Relaxed structures from a DFT study of P on O's site in Y2O3 (Ia-3)

They can include metastable forms and reference structures, such as a clean host or a free molecule. Learned potentials proposed many of the starting structures, and made any amorphous part.

A periodic cell (O47PY32, charge +4, net moment 1 μB), relaxed in DD-RSH-CAM:
80
Lattice="0 0 -10.6087 0 10.6087 0 10.6087 0 0" pbc="T T T"
Y 5.29 0.034 -10.567
Y 7.895 2.373 -10.574
Y 0.018 5.304 -10.571
Y 2.842 8.214 -10.462
Y 0.089 0.123 -10.342
O 3.809 1.392 -9.578
O 6.831 3.933 -9.583
O 1.499 6.703 -9.574
O 9.179 9.295 -9.535
O 9.53 1.558 -9.256
O 1.081 3.818 -9.245
O 3.958 4.277 -9.155
O 6.39 6.803 -9.25
O 4.313 9.122 -9.21
O 1.451 9.544 -9.187
O 6.685 1.07 -9.141
O 9.244 6.387 -9.144
Y 5.325 2.698 -8.321
Y 0.013 7.925 -8.314
Y 3.063 0.016 -7.961
Y 8.267 0.02 -7.955
Y 2.353 5.322 -7.983
Y 7.64 5.318 -7.978
Y 0.021 2.714 -7.623
Y 5.342 7.937 -7.622
O 1.435 1.068 -6.808
O 9.252 4.258 -6.814
O 3.958 6.368 -6.805
O 6.708 9.552 -6.802
O 4.318 1.485 -6.746
O 6.387 3.838 -6.712
O 1.08 6.811 -6.706
O 9.578 9.119 -6.639
O 9.188 1.36 -6.361
O 1.527 3.943 -6.41
O 6.837 6.704 -6.376
O 3.83 9.238 -6.371
Y 2.827 2.447 -5.456
Y 0.1 10.575 -5.531
Y 5.308 0.007 -5.378
Y 0.041 5.285 -5.384
Y 7.9 8.258 -5.373
Y 7.978 3 -5.33
Y 5.355 5.326 -5.331
Y 2.706 7.605 -5.336
O 6.755 1.392 -4.289
O 3.901 3.951 -4.305
O 9.156 6.742 -4.271
O 1.47 9.258 -4.22
O 9.609 3.841 -3.953
O 6.36 9.112 -3.952
O 3.919 1.088 -3.881
O 1.436 6.292 -3.868
O 4.284 6.793 -3.932
O 6.737 4.268 -3.847
O 9.275 9.724 -3.551
Y 0.046 7.703 -3.071
Y 5.328 2.723 -3.04
Y 7.288 0.001 -2.662
P 10.226 0.006 -2.665
Y 2.446 0.074 -2.709
Y 3.067 5.295 -2.681
Y 8.306 5.293 -2.666
Y 0.109 2.879 -2.328
Y 5.298 7.903 -2.306
O 9.28 0.815 -1.705
O 0.324 9.583 -1.72
O 1.424 4.34 -1.474
O 6.737 6.372 -1.501
O 3.765 9.522 -1.456
O 6.354 1.505 -1.38
O 4.295 3.835 -1.412
O 9.632 6.76 -1.4
O 1.461 1.419 -1.134
O 9.175 3.845 -1.094
O 3.867 6.682 -1.041
O 6.69 9.233 -1.042
Y 2.704 3.039 -0.011
Y 5.353 5.311 -0.016
Y 7.979 7.646 -0.013

A periodic cell (O47PY32, charge +3), relaxed in DD-RSH-CAM:
80
Lattice="0 0 -10.6087 0 10.6087 0 10.6087 0 0" pbc="T T T"
Y 5.307 0.015 -10.566
Y 7.932 2.353 -10.591
Y 0.03 5.357 -10.554
Y 7.964 7.62 -10.605
Y 0.121 10.499 -10.572
Y 2.779 8.204 -10.516
O 3.815 1.4 -9.582
O 6.843 3.923 -9.573
O 9.175 9.233 -9.597
O 1.515 6.679 -9.509
O 9.597 1.467 -9.346
O 1.074 3.828 -9.233
O 6.363 6.791 -9.225
O 4.31 9.176 -9.186
O 6.714 1.089 -9.149
O 3.948 4.263 -9.137
O 9.24 6.366 -9.114
O 1.4 9.584 -9.064
Y 5.343 2.695 -8.334
Y 0.019 7.925 -8.312
Y 3.036 0.016 -7.982
Y 8.29 0.009 -8.03
Y 7.626 5.321 -7.958
Y 2.343 5.316 -7.947
Y 0.001 2.704 -7.643
Y 5.317 7.962 -7.619
O 9.235 4.262 -6.787
O 3.946 6.375 -6.781
O 6.682 9.584 -6.806
O 1.433 1.122 -6.717
O 4.305 1.526 -6.739
O 6.372 3.844 -6.693
O 1.071 6.824 -6.68
O 9.531 9.094 -6.702
O 9.156 1.364 -6.424
O 1.485 3.95 -6.357
O 6.826 6.72 -6.352
O 3.8 9.252 -6.365
Y 0.043 10.532 -5.587
Y 2.837 2.427 -5.473
Y 5.268 0.002 -5.371
Y 7.905 8.294 -5.352
Y 7.964 3 -5.32
Y 5.345 5.348 -5.309
Y 0.008 5.367 -5.338
Y 2.678 7.623 -5.317
O 6.66 1.419 -4.296
O 3.855 3.978 -4.289
O 1.428 9.284 -4.256
O 9.157 6.811 -4.219
O 6.332 9.137 -3.958
O 3.729 1.121 -3.877
O 9.636 3.866 -3.939
O 4.277 6.821 -3.922
O 6.728 4.273 -3.832
O 1.408 6.373 -3.814
O 9.201 9.887 -3.759
Y 5.266 2.728 -3.026
Y 0.12 7.888 -2.893
P 10.188 0.176 -2.814
Y 7.273 0.038 -2.676
Y 3.046 5.358 -2.652
Y 8.31 5.368 -2.669
Y 2.388 10.479 -2.556
Y 0.021 2.927 -2.256
Y 5.332 7.921 -2.291
O 9.199 1.05 -1.852
O 1.416 4.353 -1.466
O 6.727 6.357 -1.484
O 4.015 9.57 -1.482
O 6.335 1.531 -1.383
O 4.259 3.847 -1.4
O 9.579 6.79 -1.361
O 1.301 8.884 -1.255
O 1.444 1.409 -1.178
O 9.16 3.917 -1.054
O 3.897 6.678 -1.04
O 6.786 9.244 -1.042
Y 2.682 3.028 -0.007
Y 5.343 5.301 -0.007

A periodic cell (O47PY32, charge +2, net moment 1 μB), relaxed in DD-RSH-CAM:
80
Lattice="0 0 -10.6087 0 10.6087 0 10.6087 0 0" pbc="T T T"
Y 7.922 2.274 -10.574
Y 2.704 3.017 -10.57
Y 7.955 7.605 -10.602
Y 2.67 8.28 -10.59
Y 0 10.555 -10.572
Y 0.013 5.35 -10.54
O 3.82 1.375 -9.555
O 6.793 3.91 -9.553
O 1.491 6.702 -9.551
O 9.146 9.192 -9.589
O 6.67 1.029 -9.155
O 9.582 1.469 -9.24
O 1.048 3.805 -9.21
O 6.361 6.776 -9.23
O 4.255 9.12 -9.225
O 3.943 4.259 -9.131
O 9.23 6.351 -9.093
O 1.388 9.566 -9.095
Y 5.324 2.647 -8.342
Y 0.006 7.95 -8.328
Y 2.359 5.331 -7.983
Y 7.612 5.3 -7.959
Y 8.228 10.545 -8.024
Y 3.013 10.588 -7.954
Y 10.6 2.629 -7.564
Y 5.302 7.939 -7.618
O 3.937 6.362 -6.762
O 6.662 9.518 -6.776
O 1.414 1.047 -6.665
O 4.328 1.473 -6.72
O 6.332 3.801 -6.692
O 9.225 4.24 -6.726
O 1.071 6.843 -6.688
O 9.514 9.036 -6.713
O 8.956 1.257 -6.493
O 1.593 4.004 -6.41
O 6.798 6.666 -6.359
O 3.82 9.226 -6.351
Y 10.495 10.448 -5.456
Y 2.869 2.412 -5.448
Y 7.855 2.91 -5.408
Y 0.058 5.434 -5.408
Y 5.34 5.333 -5.286
Y 2.689 7.633 -5.291
Y 7.911 8.26 -5.293
Y 5.307 10.565 -5.302
P 0.126 2.523 -4.53
O 6.748 1.356 -4.254
O 3.898 3.947 -4.259
O 9.137 6.617 -4.246
O 1.459 9.322 -4.247
O 3.805 1.095 -3.859
O 4.266 6.795 -3.907
O 6.345 9.11 -3.909
O 9.217 9.531 -3.853
O 9.742 3.619 -3.841
O 6.79 4.21 -3.837
O 1.387 6.375 -3.837
Y 5.318 2.651 -2.991
Y 0 7.956 -2.984
Y 3.006 5.305 -2.645
Y 8.285 5.334 -2.597
Y 2.378 10.528 -2.584
Y 7.614 10.596 -2.644
Y 5.32 7.939 -2.292
Y 0 2.688 -1.885
O 6.707 6.336 -1.501
O 3.93 9.545 -1.497
O 9.22 1.024 -1.425
O 6.346 1.464 -1.39
O 4.271 3.824 -1.388
O 1.406 4.303 -1.39
O 9.559 6.794 -1.372
O 1.08 9.096 -1.37
O 1.527 1.354 -1.076
O 9.092 3.958 -0.985
O 3.836 6.681 -1.041
O 6.788 9.215 -1.042
Y 5.32 5.299 -0.003
Y 5.302 10.598 -0.004

A periodic cell (O47PY32, charge +1), relaxed in DD-RSH-CAM:
80
Lattice="0 0 -10.6087 0 10.6087 0 10.6087 0 0" pbc="T T T"
Y 7.922 2.269 -10.558
Y 2.7 3.014 -10.574
Y 7.963 7.595 -10.604
Y 2.664 8.287 -10.593
Y 10.605 10.548 -10.563
Y 0.013 5.346 -10.543
O 1.478 6.718 -9.563
O 9.148 9.181 -9.58
O 3.818 1.374 -9.548
O 6.797 3.906 -9.533
O 9.59 1.466 -9.24
O 1.045 3.802 -9.244
O 6.368 6.77 -9.226
O 4.256 9.116 -9.223
O 6.662 1.025 -9.146
O 3.961 4.256 -9.146
O 9.231 6.351 -9.089
O 1.389 9.555 -9.087
Y 5.325 2.647 -8.314
Y 0.004 7.939 -8.291
Y 2.386 5.357 -8.014
Y 8.232 10.541 -8.014
Y 7.629 5.287 -7.938
Y 3.009 10.593 -7.937
Y 0.017 2.63 -7.567
Y 5.312 7.942 -7.613
O 3.954 6.372 -6.767
O 6.661 9.52 -6.769
O 1.405 1.029 -6.682
O 4.31 1.474 -6.708
O 6.367 3.792 -6.672
O 9.258 4.237 -6.731
O 1.076 6.81 -6.669
O 9.505 9.056 -6.7
O 8.952 1.275 -6.526
O 1.685 4.005 -6.538
O 6.804 6.663 -6.357
O 3.822 9.223 -6.347
Y 2.804 2.456 -5.441
Y 7.938 2.904 -5.354
Y 10.47 10.508 -5.412
Y 0.129 5.291 -5.349
Y 5.352 5.319 -5.285
Y 2.682 7.624 -5.294
Y 7.929 8.248 -5.287
Y 5.298 10.579 -5.296
P 0.15 2.511 -4.451
O 3.897 3.953 -4.261
O 9.163 6.606 -4.258
O 6.758 1.353 -4.246
O 1.455 9.322 -4.248
O 4.274 6.791 -3.905
O 6.343 9.109 -3.906
O 3.808 1.094 -3.85
O 9.668 3.681 -3.802
O 6.767 4.218 -3.822
O 1.414 6.37 -3.822
O 9.203 9.505 -3.834
Y 5.315 2.647 -3
Y 0.003 7.941 -3.001
Y 3.009 5.294 -2.638
Y 8.311 5.311 -2.619
Y 2.362 10.54 -2.592
Y 7.619 10.597 -2.639
Y 5.322 7.936 -2.292
Y 10.585 2.68 -1.885
O 6.715 6.335 -1.504
O 3.922 9.549 -1.499
O 9.199 1.008 -1.388
O 6.338 1.466 -1.384
O 4.277 3.818 -1.389
O 1.408 4.307 -1.386
O 9.564 6.791 -1.378
O 1.076 9.096 -1.373
O 1.518 1.351 -1.064
O 9.077 3.96 -0.954
O 3.843 6.679 -1.03
O 6.785 9.212 -1.033
Y 5.34 5.29 -0.006
Y 5.295 10.601 -0.001

A periodic cell (O47PY32, net moment 1 μB), relaxed in DD-RSH-CAM:
80
Lattice="0 0 -10.6087 0 10.6087 0 10.6087 0 0" pbc="T T T"
Y 7.908 2.279 -10.555
Y 2.673 3.023 -10.569
Y 5.32 5.302 -10.605
Y 7.946 7.607 -10.597
Y 10.601 10.576 -10.571
Y 10.605 5.366 -10.538
O 3.831 1.38 -9.574
O 1.478 6.719 -9.561
O 9.138 9.2 -9.576
O 6.778 3.912 -9.523
O 4.273 9.091 -9.261
O 9.567 1.479 -9.227
O 1.029 3.82 -9.228
O 6.367 6.759 -9.214
O 6.661 1.023 -9.149
O 3.942 4.255 -9.123
O 9.222 6.362 -9.079
O 1.395 9.533 -9.128
Y 5.334 2.647 -8.311
Y 0.006 7.935 -8.292
Y 2.345 5.351 -7.987
Y 3.039 10.571 -7.983
Y 8.246 10.565 -7.997
Y 7.637 5.272 -7.92
Y 0.029 2.613 -7.571
Y 5.312 7.929 -7.615
O 1.433 0.984 -6.878
O 3.949 6.35 -6.773
O 6.668 9.519 -6.784
O 4.347 1.425 -6.741
O 6.385 3.784 -6.657
O 9.271 4.221 -6.715
O 1.062 6.792 -6.658
O 9.497 9.052 -6.731
O 9.015 1.29 -6.477
O 1.64 3.976 -6.499
O 6.803 6.66 -6.357
O 3.83 9.199 -6.359
Y 2.827 2.416 -5.481
Y 10.559 10.481 -5.462
Y 8.02 2.928 -5.265
Y 5.356 5.303 -5.284
Y 2.675 7.6 -5.297
Y 7.947 8.256 -5.297
Y 5.311 10.57 -5.301
Y 0.1 5.204 -5.248
P 0.487 2.182 -4.289
O 3.888 3.936 -4.282
O 9.161 6.654 -4.26
O 1.482 9.281 -4.269
O 6.775 1.356 -4.241
O 3.859 1.071 -3.872
O 4.273 6.778 -3.908
O 6.358 9.103 -3.912
O 9.222 9.518 -3.862
O 9.523 3.851 -3.758
O 6.711 4.238 -3.8
O 1.415 6.363 -3.803
Y 5.311 2.644 -3.007
Y 0.001 7.952 -3.012
Y 7.642 10.605 -2.655
Y 2.3 0.012 -2.639
Y 3.003 5.274 -2.645
Y 8.292 5.336 -2.626
Y 5.301 7.95 -2.3
Y 10.526 2.751 -1.894
O 6.676 6.366 -1.475
O 3.893 9.58 -1.524
O 9.175 1.029 -1.373
O 6.337 1.473 -1.389
O 4.265 3.812 -1.383
O 1.398 4.344 -1.362
O 9.556 6.824 -1.368
O 1.054 9.138 -1.397
O 1.48 1.393 -1.028
O 3.823 6.682 -1.043
O 6.782 9.224 -1.047
O 9.03 4.008 -0.905
Y 2.648 8.301 -0.019
Y 5.291 10.606 -0.029

A periodic cell (O47PY32, charge -1), relaxed in DD-RSH-CAM:
80
Lattice="0 0 -10.6087 0 10.6087 0 10.6087 0 0" pbc="T T T"
Y 7.911 2.291 -10.561
Y 2.643 3.019 -10.571
Y 5.298 5.307 -10.596
Y 7.936 7.618 -10.588
Y 10.607 10.603 -10.587
Y 10.589 5.367 -10.547
O 3.839 1.383 -9.584
O 1.473 6.716 -9.568
O 9.132 9.213 -9.577
O 6.766 3.917 -9.519
O 4.281 9.083 -9.268
O 9.552 1.49 -9.224
O 1.015 3.837 -9.22
O 6.359 6.756 -9.202
O 6.667 1.028 -9.148
O 3.925 4.252 -9.111
O 9.212 6.367 -9.076
O 1.399 9.523 -9.147
Y 5.333 2.644 -8.314
Y 0.006 7.939 -8.299
Y 2.315 5.343 -7.974
Y 3.051 10.564 -8.001
Y 8.264 10.582 -7.987
Y 7.633 5.269 -7.911
Y 0.028 2.613 -7.574
Y 5.309 7.927 -7.608
O 1.431 0.986 -6.98
O 4.371 1.392 -6.761
O 3.944 6.337 -6.782
O 6.678 9.518 -6.799
O 6.383 3.783 -6.654
O 9.266 4.222 -6.706
O 1.054 6.786 -6.662
O 9.498 9.053 -6.75
O 9.052 1.308 -6.451
O 1.605 3.962 -6.475
O 6.802 6.66 -6.352
O 3.832 9.188 -6.359
Y 2.842 2.396 -5.493
Y 0.01 10.484 -5.47
Y 5.348 5.296 -5.284
Y 2.666 7.579 -5.299
Y 7.966 8.267 -5.306
Y 5.328 10.568 -5.301
Y 8.043 2.95 -5.225
Y 0.077 5.159 -5.193
O 3.889 3.929 -4.287
O 9.161 6.691 -4.261
O 1.495 9.211 -4.278
O 6.806 1.358 -4.236
P 0.759 1.927 -4.151
O 3.957 1.038 -3.865
O 4.269 6.771 -3.907
O 6.369 9.094 -3.915
O 9.228 9.522 -3.871
O 6.667 4.257 -3.788
O 1.41 6.34 -3.795
O 9.416 3.96 -3.749
Y 5.313 2.636 -3.006
Y 0.006 7.961 -3.019
Y 2.276 0.057 -2.69
Y 2.997 5.253 -2.651
Y 7.659 10.606 -2.661
Y 8.26 5.375 -2.629
Y 5.285 7.962 -2.302
Y 10.492 2.788 -1.979
O 3.904 9.576 -1.512
O 9.164 1.051 -1.379
O 6.341 1.477 -1.386
O 4.253 3.805 -1.375
O 1.379 4.355 -1.363
O 6.639 6.391 -1.447
O 9.543 6.847 -1.36
O 1.046 9.156 -1.408
O 6.788 9.232 -1.051
O 1.455 1.414 -0.98
O 3.803 6.675 -1.048
O 9.002 4.034 -0.901
Y 5.293 -0.001 -0.041
Y 2.639 8.312 -0.038

A periodic cell (O47PY32, charge +2, atomic moments summing to 0.6 μB), relaxed in r2SCAN:
80
Lattice="0 0 -10.6087 0 10.6087 0 10.6087 0 0" pbc="T T T"
Y 5.268 0 -10.56
Y 2.65 3.008 -10.59
Y 5.306 5.305 -10.597
Y 10.601 5.302 -10.563
Y 7.949 7.622 -10.599
Y 7.895 2.376 -10.535
Y 2.714 8.226 -10.546
Y 0.133 10.511 -10.441
O 3.781 1.381 -9.569
O 6.809 3.935 -9.553
O 1.476 6.66 -9.532
O 9.139 9.225 -9.529
O 9.557 1.477 -9.314
O 1.046 3.81 -9.231
O 6.343 6.798 -9.22
O 4.284 9.137 -9.198
O 6.667 1.068 -9.092
O 3.926 4.259 -9.11
O 9.215 6.343 -9.101
O 1.403 9.515 -9.032
Y 5.292 2.67 -8.277
Y 10.597 7.911 -8.253
Y 3.017 0.001 -7.943
Y 8.277 0.002 -7.948
Y 2.32 5.31 -7.944
Y 7.602 5.319 -7.938
Y 10.596 2.688 -7.635
Y 5.298 7.953 -7.608
O 1.382 1.069 -6.852
O 9.215 4.269 -6.805
O 3.933 6.354 -6.785
O 6.673 9.564 -6.798
O 4.257 1.496 -6.702
O 6.339 3.828 -6.676
O 1.051 6.808 -6.662
O 9.559 9.127 -6.615
O 9.133 1.379 -6.363
O 1.47 3.946 -6.364
O 6.818 6.704 -6.331
O 3.785 9.231 -6.342
Y 0.101 0.057 -5.414
Y 5.243 0.01 -5.345
Y 2.689 2.374 -5.341
Y 7.949 2.994 -5.306
Y 5.312 5.325 -5.297
Y 10.593 5.336 -5.336
Y 2.654 7.616 -5.301
Y 7.91 8.288 -5.318
O 6.714 1.397 -4.303
O 3.826 3.952 -4.265
O 9.136 6.774 -4.213
O 1.436 9.225 -4.244
O 1.119 1.625 -4.022
O 9.56 3.883 -3.958
O 6.281 9.081 -3.957
O 4.252 6.804 -3.916
O 3.914 1.042 -3.794
O 6.686 4.272 -3.814
O 1.382 6.323 -3.797
O 9.148 9.712 -3.63
Y 5.27 2.698 -3.009
Y 0.092 7.856 -2.911
Y 3.03 5.32 -2.651
Y 8.288 5.312 -2.651
Y 7.218 10.599 -2.679
Y 2.257 0.006 -2.636
P 9.867 0.132 -2.527
Y 0.148 2.868 -2.425
Y 5.265 7.925 -2.279
O 1.412 4.336 -1.474
O 6.686 6.341 -1.478
O 3.922 9.589 -1.481
O 6.375 1.533 -1.351
O 4.257 3.81 -1.37
O 9.558 6.753 -1.351
O 1.153 8.967 -1.254
O 9.159 3.806 -1.094
O 1.357 1.419 -1.036
O 3.834 6.663 -1.027
O 6.736 9.222 -1.013
